Relaxed structures: ScHfRuCo

In ScHfRuCo, every Co atom was replaced by Ni, Cu or Pt. Each began in the structure of ScHfRuCo, and the atoms and the lattice relaxed within its symmetry.

ScHfRuCo (F-43m), relaxed in LDA (VASP):
{"group": "F-43m", "cell": {"a": 6.228}, "sites": [["Co", "4c", 0.25, 0.25, 0.25], ["Hf", "4b", 0, 0, 0.5], ["Ru", "4d", 0.25, 0.25, 0.75], ["Sc", "4a", 0, 0, 0]]}

ScHfRuCo (F-43m), relaxed in SOGGA (VASP):
{"group": "F-43m", "cell": {"a": 6.272}, "sites": [["Co", "4c", 0.25, 0.25, 0.25], ["Hf", "4b", 0, 0, 0.5], ["Ru", "4d", 0.25, 0.25, 0.75], ["Sc", "4a", 0, 0, 0]]}

ScHfRuCo (F-43m), relaxed in HSE06 (our DFT code):
{"group": "F-43m", "cell": {"a": 6.339}, "sites": [["Co", "4c", 0.25, 0.25, 0.25], ["Hf", "4b", 0, 0, 0.5], ["Ru", "4d", 0.25, 0.25, 0.75], ["Sc", "4a", 0, 0, 0]]}

ScHfRuCo (F-43m), relaxed in HISS+SOC (our DFT code):
{"group": "F-43m", "cell": {"a": 6.328}, "sites": [["Co", "4c", 0.25, 0.25, 0.25], ["Hf", "4b", 0, 0, 0.5], ["Ru", "4d", 0.25, 0.25, 0.75], ["Sc", "4a", 0, 0, 0]]}

ScHfRuCo (F-43m), relaxed in AM05 (SIESTA):
{"group": "F-43m", "cell": {"a": 6.292}, "sites": [["Co", "4c", 0.25, 0.25, 0.25], ["Hf", "4b", 0, 0, 0.5], ["Ru", "4d", 0.25, 0.25, 0.75], ["Sc", "4a", 0, 0, 0]]}

ScHfRuNi (F-43m), relaxed in LDA (VASP):
{"group": "F-43m", "cell": {"a": 6.268}, "sites": [["Hf", "4b", 0, 0, 0.5], ["Ni", "4c", 0.25, 0.25, 0.25], ["Ru", "4d", 0.25, 0.25, 0.75], ["Sc", "4a", 0, 0, 0]]}

ScHfRuNi (F-43m), relaxed in SOGGA (VASP):
{"group": "F-43m", "cell": {"a": 6.313}, "sites": [["Hf", "4b", 0, 0, 0.5], ["Ni", "4c", 0.25, 0.25, 0.25], ["Ru", "4d", 0.25, 0.25, 0.75], ["Sc", "4a", 0, 0, 0]]}

ScHfRuNi (F-43m), relaxed in HISS+SOC (our DFT code):
{"group": "F-43m", "cell": {"a": 6.361}, "sites": [["Hf", "4b", 0, 0, 0.5], ["Ni", "4c", 0.25, 0.25, 0.25], ["Ru", "4d", 0.25, 0.25, 0.75], ["Sc", "4a", 0, 0, 0]]}

ScHfRuCu (F-43m), relaxed in PBEsol (our DFT code):
{"group": "F-43m", "cell": {"a": 6.396}, "sites": [["Cu", "4c", 0.25, 0.25, 0.25], ["Hf", "4b", 0, 0, 0.5], ["Ru", "4d", 0.25, 0.25, 0.75], ["Sc", "4a", 0, 0, 0]]}

ScHfRuCu (F-43m), relaxed in LDA (VASP):
{"group": "F-43m", "cell": {"a": 6.334}, "sites": [["Cu", "4c", 0.25, 0.25, 0.25], ["Hf", "4b", 0, 0, 0.5], ["Ru", "4d", 0.25, 0.25, 0.75], ["Sc", "4a", 0, 0, 0]]}

ScHfRuCu (F-43m), relaxed in SOGGA (VASP):
{"group": "F-43m", "cell": {"a": 6.381}, "sites": [["Cu", "4c", 0.25, 0.25, 0.25], ["Hf", "4b", 0, 0, 0.5], ["Ru", "4d", 0.25, 0.25, 0.75], ["Sc", "4a", 0, 0, 0]]}

ScHfRuCu (F-43m), relaxed in r2SCAN+rVV10 (our DFT code):
{"group": "F-43m", "cell": {"a": 6.421}, "sites": [["Cu", "4c", 0.25, 0.25, 0.25], ["Hf", "4b", 0, 0, 0.5], ["Ru", "4d", 0.25, 0.25, 0.75], ["Sc", "4a", 0, 0, 0]]}

ScHfRuCu (F-43m), relaxed in HSE06 (our DFT code):
{"group": "F-43m", "cell": {"a": 6.456}, "sites": [["Cu", "4c", 0.25, 0.25, 0.25], ["Hf", "4b", 0, 0, 0.5], ["Ru", "4d", 0.25, 0.25, 0.75], ["Sc", "4a", 0, 0, 0]]}

ScHfRuCu (F-43m), relaxed in HISS+SOC (our DFT code):
{"group": "F-43m", "cell": {"a": 6.444}, "sites": [["Cu", "4c", 0.25, 0.25, 0.25], ["Hf", "4b", 0, 0, 0.5], ["Ru", "4d", 0.25, 0.25, 0.75], ["Sc", "4a", 0, 0, 0]]}

ScHfRuCu (F-43m), relaxed in AM05 (SIESTA):
{"group": "F-43m", "cell": {"a": 6.395}, "sites": [["Cu", "4c", 0.25, 0.25, 0.25], ["Hf", "4b", 0, 0, 0.5], ["Ru", "4d", 0.25, 0.25, 0.75], ["Sc", "4a", 0, 0, 0]]}

ScHfRuPt (F-43m), relaxed in PBEsol (our DFT code):
{"group": "F-43m", "cell": {"a": 6.461}, "sites": [["Hf", "4b", 0, 0, 0.5], ["Pt", "4c", 0.25, 0.25, 0.25], ["Ru", "4d", 0.25, 0.25, 0.75], ["Sc", "4a", 0, 0, 0]]}

ScHfRuPt (F-43m), relaxed in LDA (VASP):
{"group": "F-43m", "cell": {"a": 6.408}, "sites": [["Hf", "4b", 0, 0, 0.5], ["Pt", "4c", 0.25, 0.25, 0.25], ["Ru", "4d", 0.25, 0.25, 0.75], ["Sc", "4a", 0, 0, 0]]}

ScHfRuPt (F-43m), relaxed in SOGGA (VASP):
{"group": "F-43m", "cell": {"a": 6.44}, "sites": [["Hf", "4b", 0, 0, 0.5], ["Pt", "4c", 0.25, 0.25, 0.25], ["Ru", "4d", 0.25, 0.25, 0.75], ["Sc", "4a", 0, 0, 0]]}

ScHfRuPt (F-43m), relaxed in r2SCAN+rVV10 (our DFT code):
{"group": "F-43m", "cell": {"a": 6.485}, "sites": [["Hf", "4b", 0, 0, 0.5], ["Pt", "4c", 0.25, 0.25, 0.25], ["Ru", "4d", 0.25, 0.25, 0.75], ["Sc", "4a", 0, 0, 0]]}

ScHfRuPt (F-43m), relaxed in HSE06 (our DFT code):
{"group": "F-43m", "cell": {"a": 6.506}, "sites": [["Hf", "4b", 0, 0, 0.5], ["Pt", "4c", 0.25, 0.25, 0.25], ["Ru", "4d", 0.25, 0.25, 0.75], ["Sc", "4a", 0, 0, 0]]}

ScHfRuPt (F-43m), relaxed in HISS+SOC (our DFT code):
{"group": "F-43m", "cell": {"a": 6.491}, "sites": [["Hf", "4b", 0, 0, 0.5], ["Pt", "4c", 0.25, 0.25, 0.25], ["Ru", "4d", 0.25, 0.25, 0.75], ["Sc", "4a", 0, 0, 0]]}

ScHfRuPt (F-43m), held on the lattice of ScHfRuCo, relaxed in r2SCAN (our DFT code):
{"group": "F-43m", "cell": {"a": 6.336}, "sites": [["Hf", "4b", 0, 0, 0.5], ["Pt", "4c", 0.25, 0.25, 0.25], ["Ru", "4d", 0.25, 0.25, 0.75], ["Sc", "4a", 0, 0, 0]]}

ScHfRuPt (F-43m), held on the lattice of ScHfRuCo, relaxed in PBEsol (our DFT code):
{"group": "F-43m", "cell": {"a": 6.288}, "sites": [["Hf", "4b", 0, 0, 0.5], ["Pt", "4c", 0.25, 0.25, 0.25], ["Ru", "4d", 0.25, 0.25, 0.75], ["Sc", "4a", 0, 0, 0]]}

ScHfRuPt (F-43m), held on the lattice of ScHfRuCo, relaxed in LDA (VASP):
{"group": "F-43m", "cell": {"a": 6.229}, "sites": [["Hf", "4b", 0, 0, 0.5], ["Pt", "4c", 0.25, 0.25, 0.25], ["Ru", "4d", 0.25, 0.25, 0.75], ["Sc", "4a", 0, 0, 0]]}

ScHfRuPt (F-43m), held on the lattice of ScHfRuCo, relaxed in SOGGA (VASP):
{"group": "F-43m", "cell": {"a": 6.272}, "sites": [["Hf", "4b", 0, 0, 0.5], ["Pt", "4c", 0.25, 0.25, 0.25], ["Ru", "4d", 0.25, 0.25, 0.75], ["Sc", "4a", 0, 0, 0]]}

ScHfRuPt (F-43m), held on the lattice of ScHfRuCo, relaxed in r2SCAN+rVV10 (our DFT code):
{"group": "F-43m", "cell": {"a": 6.315}, "sites": [["Hf", "4b", 0, 0, 0.5], ["Pt", "4c", 0.25, 0.25, 0.25], ["Ru", "4d", 0.25, 0.25, 0.75], ["Sc", "4a", 0, 0, 0]]}

ScHfRuPt (F-43m), held on the lattice of ScHfRuCo, relaxed in HSE06 (our DFT code):
{"group": "F-43m", "cell": {"a": 6.339}, "sites": [["Hf", "4b", 0, 0, 0.5], ["Pt", "4c", 0.25, 0.25, 0.25], ["Ru", "4d", 0.25, 0.25, 0.75], ["Sc", "4a", 0, 0, 0]]}

ScHfRuPt (F-43m), held on the lattice of ScHfRuCo, relaxed in HISS+SOC (our DFT code):
{"group": "F-43m", "cell": {"a": 6.328}, "sites": [["Hf", "4b", 0, 0, 0.5], ["Pt", "4c", 0.25, 0.25, 0.25], ["Ru", "4d", 0.25, 0.25, 0.75], ["Sc", "4a", 0, 0, 0]]}
